Relaxed structures: ScAg

The outermost plane of Sc on both faces of a (110) film of ScAg was replaced by Li, Mg or La. The film has 8 atoms in its cell. They relaxed, at the in-plane lattice that an earlier step gave it.

A (110) film of ScAg, about 10 Å thick, with La for the outermost Sc, relaxed in PBEsol (VASP):
8
Lattice="3.381 0 0 0 4.7815 0 0 0 20.2571" pbc="T T F"
La 1.691 0 5.941
Ag 0 2.391 6.793
Ag 0 0 8.703
Sc 1.691 2.391 9.054
Sc 1.691 0 11.203
Ag 0 2.391 11.554
Ag 0 0 13.464
La 1.691 2.391 14.316
